Computed properties of VTiTaB3 (Imm2)

VTiTaB3 was built from VTiTaC3 (Imm2; itself made from TaC by substitution) by replacing C by B.

r2SCAN: meta-GGA DFT (VASP), gave the structure
PBEsol: plane-wave DFT (VASP), relaxed for itself
PET-OMat-S: machine-learned potential, relaxed for itself

Computing times, on virtual CPUs of a shared Intel Xeon server
Method | k-points | One run
r2SCAN (VASP) | 12×12×12 | 3.3 min on 4 CPUs
PBEsol (VASP) | 12×12×12 | 2.3 min on 2 CPUs
MS2 (VASP) | 12×12×12 | 9.6 min on 2 CPUs
PET-OMat-S | n/a | under 1 s on 1 CPU
One run is the wall time to compute the 6-atom cell from scratch, at fixed geometry with those k-points, plus any analysis of its bands, orbitals and charges, which differs between methods.

The density of states is a broadened average over interpolated bands, and can be 20% or more from the value at the Fermi level itself.

The crystal is orthorhombic (Imm2). Its primitive cell in POSCAR format:
VTiTaB3
1.0
-3.1622 0 0
0 4.4779 0
1.5811 -2.2389 -4.7249
B Ti V Ta
3 1 1 1
Direct
0.0077 0.5077 0.0154
0.6684 0.1684 0.3368
0.3247 0.8247 0.6493
0.3336 0.3336 0.6672
0.6662 0.6662 0.3325
0.9994 0.9994 0.9988

At 0 K, PET-OMat-S finds no imaginary vibration in a supercell of 48 atoms.

Method | Formation energy (eV/atom) | Volume per atom (Å³) | Bulk modulus (GPa) | Density of states at E_F (states/eV per atom)
r2SCAN | −0.535 | 11.15 | n/a | 0.26
PBEsol | −0.492 | 10.92 | n/a | 0.29
PET-OMat-S | −0.481 | 11.19 | 220 | n/a

It has no band gap in r2SCAN, and the states at the Fermi level are mainly V d, Ti d and B p.